Crystal record: ZrGeO4 (P21/c)

This crystal was modelled from SnGeO4 (P21/c; itself made from SnO2 by substitution) by replacing Sn by Zr.

Our DFT code relaxed the cell in PBEsol, with our DFT code's soft PAW datasets, plane waves to 420 eV, Gaussian smearing of 0.02 eV. That geometry also served for G0W0@PBE (VASP). A copy was also relaxed with the machine-learned potential MACE-MPA-0.

Computing times, on virtual CPUs of a shared Intel Xeon (Granite Rapids) server
Method | k-points | One run
PBEsol (our DFT code) | 5×5×5 | 46 s on 1 CPU
PBE0 (VASP) | 3×3×3 | not given
G0W0@PBE (VASP) | 2×2×2 | not given
MACE-MPA-0 | n/a | under 1 s on 1 CPU
One run is the wall time to compute the 12-atom cell from scratch, at fixed geometry with those k-points, plus any analysis of its bands, orbitals and charges, which differs between methods.

A machine-learned potential finds that this structure, once disturbed, distorts and gains at least 39 meV per atom. The G0W0@PBE gap is rough, as its k-mesh is coarse.

data_ZrGeO4
_symmetry_space_group_name_H-M 'P21/c'
_symmetry_Int_Tables_number 14
_cell_length_a 4.979
_cell_length_b 4.911
_cell_length_c 5.05
_cell_angle_alpha 90
_cell_angle_beta 98.01
_cell_angle_gamma 90
loop_
_atom_site_label
_atom_site_fract_x
_atom_site_fract_y
_atom_site_fract_z
O1 0.8141 0.3321 0.1319
O2 0.3262 0.2959 0.2653
Ge1 0.5 0 0.5
Zr1 0 0 0

Property | PBEsol | G0W0@PBE | MACE-MPA-0
Band gap (eV) | 2.96 | 4.55 | n/a
Formation energy (eV/atom) | −2.502 | n/a | −2.544
Volume per atom (Å³) | 10.19 | n/a | 10.54
Bulk modulus (GPa) | 228 | n/a | 208

In PBEsol the gap is indirect; the valence edge is mainly O p; the conduction edge is mainly Zr d and Ge s. The force field rigid-ion Morse disagrees on the bulk modulus, giving 290 GPa.

A sample of this composition has been made, with a cell that fits I41/a (quoted by Shwetha et al., 2014).

At 0 K, PBEsol finds it unstable, with imaginary vibration at the zone centre (down to 131i cm⁻¹).